NbSn2O6 (P-3m1)

This crystal was built from HfZr2O6 (P-3m1; itself made from ZrO2 by substitution) by replacing Hf by Nb, then replacing Zr by Ti, then replacing Ti by Sn.

PBE: plane-wave DFT, gave the structure
MACE-MPA-0: machine-learned potential, relaxed for itself

Computing times, on virtual CPUs of a shared Intel Xeon (Granite Rapids) server
Method | k-points | One run
PBE | 10×10×4 | 34 s on 1 CPU
r2SCAN | 10×10×4 | 2.5 min on 1 CPU
MACE-MPA-0 | n/a | under 1 s on 1 CPU
One run is the wall time to compute the 9-atom cell from scratch, at fixed geometry with those k-points, plus any analysis of its bands, orbitals and charges, which differs between methods.

A machine-learned potential finds that this structure, once disturbed, distorts and gains at least 102 meV per atom. The density of states is a broadened average over interpolated bands, and can be 20% or more from the value at the Fermi level itself.

The crystal is trigonal (P-3m1). Its primitive cell in extended XYZ format, in Å:
9
Lattice="3.5761 0 0 -1.788 3.097 0 0 0 9.1797" pbc="T T T"
O 0 0 7.073
O 0 2.065 8.549
O 1.788 1.032 0.631
O 0 0 2.106
O 0 2.065 3.784
O 1.788 1.032 5.396
Sn 0 2.065 6.166
Sn 1.788 1.032 3.014
Nb 0 0 0

Property | PBE | MACE-MPA-0
Formation energy (eV/atom) | −1.716 | −1.905
Volume per atom (Å³) | 11.30 | 11.86
Bulk modulus (GPa) | n/a | 109
Density of states at E_F (states/eV per atom) | 0.33 | n/a
Highest phonon at Γ (cm⁻¹) | 572 | 600

It has no band gap in PBE, and the states at the Fermi level are mainly Nb d, O p and Sn s.

At 0 K, PBE finds it unstable, with imaginary vibration at the zone centre (down to 43i cm⁻¹).